Relaxed structures: SnGe5Si10

A uniaxial stress strained SnGe5Si10 along [010]. Positive strain is tensile. Indices refer to the conventional cell of the ordered crystal (P1). The atoms and the rest of the lattice relaxed, so that the only stress is the imposed one.

SnGe5Si10 (P1), -1.2% uniaxial strain along [010], relaxed in PBEsol (GPAW):
16
Lattice="-0.0095 6.8517 0.0122 -3.8867 -2.2946 -6.4626 -7.7922 -0.0001 0.0004" pbc="T T T"
Sn -7.797 -0.037 -4.849
Si -3.874 -0.018 -4.829
Ge -9.783 3.411 -4.847
Si -5.813 3.447 -4.847
Si -3.921 4.619 -4.054
Si -9.845 1.161 -4.012
Ge -5.727 1.208 -3.992
Si -7.777 4.421 -3.962
Si -5.827 1.126 -1.602
Ge -1.965 1.118 -1.622
Si -7.79 4.577 -1.593
Ge -3.912 4.57 -1.638
Si -3.924 2.272 -0.908
Ge -7.766 2.305 -0.776
Si -5.868 5.732 -0.817
Si -1.94 5.689 -0.778

SnGe5Si10 (P1), -2.4% uniaxial strain along [010], relaxed in PBEsol (GPAW):
16
Lattice="-0.0092 6.8732 0.024 -3.8393 -2.313 -6.4792 -7.6976 -0.0004 0.0007" pbc="T T T"
Sn -7.7 -0.054 -4.866
Ge -9.664 3.409 -4.854
Si -5.742 3.447 -4.853
Si -3.827 -0.028 -4.838
Si -3.873 4.631 -4.052
Si -9.723 1.161 -4.016
Ge -5.659 1.21 -3.993
Si -7.683 4.431 -3.957
Si -5.759 1.124 -1.604
Ge -1.938 1.114 -1.627
Si -7.695 4.585 -1.588
Ge -3.864 4.578 -1.638
Si -3.875 2.281 -0.906
Ge -7.672 2.315 -0.767
Si -1.917 5.709 -0.767
Si -5.796 5.752 -0.806

SnGe5Si10 (P1), -3.6% uniaxial strain along [010], relaxed in PBEsol (GPAW):
16
Lattice="-0.0088 6.895 0.0353 -3.7916 -2.3312 -6.4953 -7.6029 -0.0007 0.0013" pbc="T T T"
Sn -7.604 -0.072 -4.884
Ge -9.546 3.407 -4.861
Si -5.67 3.446 -4.858
Si -3.781 -0.039 -4.847
Si -9.6 1.161 -4.02
Ge -5.592 1.214 -3.993
Si -7.589 4.441 -3.952
Si -3.824 4.644 -4.05
Si -5.691 1.121 -1.606
Ge -1.911 1.109 -1.633
Si -7.601 4.594 -1.583
Ge -3.816 4.586 -1.637
Si -3.826 2.29 -0.906
Ge -7.579 2.326 -0.758
Si -1.893 5.73 -0.755
Si -5.724 5.773 -0.795

SnGe5Si10 (P1), -3.6% uniaxial strain along [010], other dimensions held, relaxed in PBEsol (GPAW):
16
Lattice="-0.0094 6.8299 0 -3.7926 -2.2758 -6.4461 -7.6029 0 0" pbc="T T T"
Sn -7.602 -0.046 -4.853
Ge -9.548 3.4 -4.852
Si -3.781 -0.015 -4.821
Si -5.674 3.439 -4.849
Si -3.827 4.62 -4.051
Si -9.6 1.172 -4.004
Ge -5.59 1.224 -3.976
Si -7.592 4.417 -3.952
Ge -3.817 4.552 -1.652
Si -5.691 1.12 -1.603
Ge -1.911 1.108 -1.63
Si -7.602 4.56 -1.598
Si -3.826 2.275 -0.913
Ge -7.579 2.309 -0.767
Si -5.724 5.723 -0.821
Si -1.895 5.681 -0.781
